Relaxed structures: CdHg2Se3

In CdHg2Se3, every Se atom was replaced by S or Te. Each began in the structure of CdHg2Se3, and the atoms and the lattice relaxed within its symmetry.

CdHg2S3 (P3m1), held on the lattice of CdHg2Se3, relaxed in PBEsol (Quantum ESPRESSO):
{"group": "P3m1", "cell": {"a": 4.333, "c": 10.591}, "sites": [["Cd", "1a", 0, 0, 0.0007], ["Hg", "1b", "1/3", "2/3", 0.6675], ["Hg", "1c", "2/3", "1/3", 0.3325], ["S", "1a", 0, 0, 0.7513], ["S", "1b", "1/3", "2/3", 0.4168], ["S", "1c", "2/3", "1/3", 0.0812]]}
